Relaxed structures: Co6PdNi

The amount of Cu in Co6PdNi was varied, by putting it in place of one Co atom (site 5 of 6) in cells of 32 and 8 atoms. In each cell the atoms and the lattice relaxed.

Cu substituting for Co (site 5 of 6) in Co6PdNi (P3m1), 4.17% Cu, spin-polarized, relaxed in r2SCAN:
{"group": "P3m1", "cell": {"a": 5.063, "c": 16.364}, "sites": [["Co", "1a", 0, 0, 0.0583], ["Co", "1a", 0, 0, 0.3012], ["Co", "1a", 0, 0, 0.573], ["Co", "1c", "2/3", "1/3", 0.183], ["Co", "1c", "2/3", "1/3", 0.9411], ["Co", "3d", 0.0001, 0.5, 0.3009], ["Co", "3d", 0.001, 0.5005, 0.0578], ["Co", "3d", 0.0031, 0.5015, 0.8162], ["Co", "3d", 0.166, 0.3321, 0.9388], ["Co", "3d", 0.1665, 0.3329, 0.1834], ["Co", "3d", 0.5, 0.0001, 0.5727], ["Cu", "1a", 0, 0, 0.8146], ["Ni", "1c", "2/3", "1/3", 0.6942], ["Ni", "3d", 0.1672, 0.3344, 0.6929], ["Pd", "1c", "2/3", "1/3", 0.4366], ["Pd", "3d", 0.1667, 0.3334, 0.4367]]}

Cu substituting for Co (site 5 of 6) in Co6PdNi (P3m1), 4.17% Cu, spin-polarized, relaxed in PBEsol:
{"group": "P3m1", "cell": {"a": 5.037, "c": 16.121}, "sites": [["Co", "1a", 0, 0, 0.06], ["Co", "1a", 0, 0, 0.3011], ["Co", "1a", 0, 0, 0.5729], ["Co", "1c", "2/3", "1/3", 0.1817], ["Co", "1c", "2/3", "1/3", 0.9381], ["Co", "3d", 0.0009, 0.5005, 0.0587], ["Co", "3d", 0.0027, 0.5013, 0.8173], ["Co", "3d", 0.1665, 0.3329, 0.9388], ["Co", "3d", 0.1666, 0.3333, 0.1814], ["Co", "3d", 0.5001, 0.0001, 0.3006], ["Co", "3d", 0.5002, 0.0004, 0.5729], ["Cu", "1a", 0, 0, 0.8158], ["Ni", "1c", "2/3", "1/3", 0.6948], ["Ni", "3d", 0.1673, 0.3346, 0.6929], ["Pd", "1c", "2/3", "1/3", 0.4371], ["Pd", "3d", 0.1667, 0.3334, 0.4368]]}

Cu substituting for Co (site 5 of 6) in Co6PdNi (P3m1), 16.7% Cu, spin-polarized, relaxed in r2SCAN:
8
Lattice="2.5382 0 0 -1.2691 2.1982 0 0 0 16.4147" pbc="T T T"
Co 1.269 0.733 0.968
Co 0 0 3.024
Co 1.269 0.733 4.947
Pd 0 0 7.163
Co 1.269 0.733 9.382
Ni 0 0 11.327
Cu 1.269 0.733 13.383
Co 0 0 15.465

Cu substituting for Co (site 5 of 6) in Co6PdNi (P3m1), 16.7% Cu, spin-polarized, relaxed in PBEsol:
8
Lattice="2.5199 0 0 -1.26 2.1823 0 0 0 16.2506" pbc="T T T"
Co 1.26 0.727 0.977
Co 0 0 2.972
Co 1.26 0.727 4.891
Pd 0 0 7.088
Co 1.26 0.727 9.284
Ni 0 0 11.212
Cu 1.26 0.727 13.26
Co 0 0 15.318

Cu substituting for Co (site 5 of 6) in Co6PdNi (P3m1), 16.7% Cu, spin-polarized, relaxed in HSE06:
8
Lattice="2.6428 0 0 -1.3214 2.2888 0 0 0 16.6127" pbc="T T T"
Co 1.321 0.763 0.981
Co 0 0 3.09
Co 1.321 0.763 5.009
Pd 0 0 7.241
Co 1.321 0.763 9.448
Ni 0 0 11.473
Cu 1.321 0.763 13.546
Co 0 0 15.662
